Magnetic moments of K3CoNiO4 (Cmcm)

The starting structure is that of K3Ni2O4 (Cmcm), with the Ni on one of its sites replaced by Co.

VASP relaxed the atoms and the lattice in PBE+U, with PBE PAW potentials (O, K_sv, Co, Ni_pv), a 520 eV cutoff, Gaussian smearing of 0.05 eV, U = 3.32 eV on Co d, U = 6.2 eV on Ni d and 5×5×2 k-points along the computed cell's own vectors. r2SCAN was run once at that geometry, with no U, from the same starting spins. The spins are collinear and spin–orbit coupling is left out, so no moment has an orbital part. An atom's moment is the part within a sphere round it, so the atoms' moments needn't add up to the cell's. In a test, such moments on V to Ni lay typically 0.2 to 0.4 μB from measured ordered moments. In a test, a search of spin orders like the one below ended with antiparallel spins for three in four known antiferromagnets, and with parallel ones for seven in eight ferromagnets.

Computing times, on virtual CPUs of a shared Intel Xeon server
Method | k-points | Work | Runs | Total CPU time
PBE+U (VASP) | 5×5×2 | 1 cell of 18 atoms, relaxed | 6 | 3.3 h
r2SCAN (VASP) | 5×5×2 | 1 cell of 18 atoms, fixed geometry | 1 | 50 min
A total includes any relaxation, mostly from another method's geometry, and further runs for band edges, spin states, other properties or references, whose cells and meshes can differ.

The PBE+U formation energy is against the pure elements, each relaxed by the same method but with no U on Co or Ni. It includes the fitted corrections of Wang et al. (2021) that the Materials Project uses: −0.687 eV for each O, −1.638 eV for each Co and −2.541 eV for each Ni. In a test on known compounds, such values lay typically 0.05 eV per atom from measured enthalpies, and over 0.18 in one case of ten. It doesn't show whether the crystal is stable against other compounds.

The crystal is orthorhombic (Cmcm). Its 18-atom cell in extended XYZ format, in Å:
18
Lattice="3.0763 -4.5477 0 3.0763 4.5477 0 0 0 10.7822" pbc="T T T"
O 1.836 -0.548 6.715
O 1.836 -0.548 9.458
O 4.317 -0.548 6.715
O 1.836 0.548 1.324
O 4.317 0.548 4.067
O 4.317 -0.548 9.458
O 1.836 0.548 4.067
O 4.317 0.548 1.324
K 3.076 -2.727 2.696
K 3.076 2.727 8.087
K 3.076 -3.164 6.133
K 3.076 3.164 0.742
K 3.076 3.164 4.649
K 3.076 -3.164 10.04
Co 3.076 -0.518 8.087
Co 3.076 0.518 2.696
Ni 3.076 0 5.391
Ni 3.076 0 0

Spin moments in μB, in the same order of atoms:
PBE+U: 0.04 0.04 0.04 0.04 0.04 0.04 0.04 0.04 0.00 0.00 0.00 0.00 0.00 0.00 1.79 1.79 0.02 0.02
r2SCAN: 0.07 0.07 0.07 0.07 0.07 0.07 0.07 0.07 0.00 0.00 0.00 0.00 0.00 0.00 1.62 1.62 0.09 0.09

Property | Method and value
Net spin moment of the 18-atom cell | PBE+U gives 4.00 μB, r2SCAN gives 4.00 μB
Formation energy | PBE+U gives −1.439 eV/atom
Volume | PBE+U gives 16.76 Å³ per atom

In PBE+U the state given has parallel spins, and a gap at the computed k-points. Its spins started with sizes of 0.6 μB on Co and 1 μB on Ni. The crystal was first relaxed from a start with parallel spins, and one other pattern of signs was then tried at that geometry. The first state is the one given. The other had antiparallel spins that cancel, and lay 144 meV per atom of Co above it. An order that wasn't tried may lie lower. The relaxation kept the symmetry of the atoms and their starting spins. Any distortions of under 0.02 Å were then averaged out.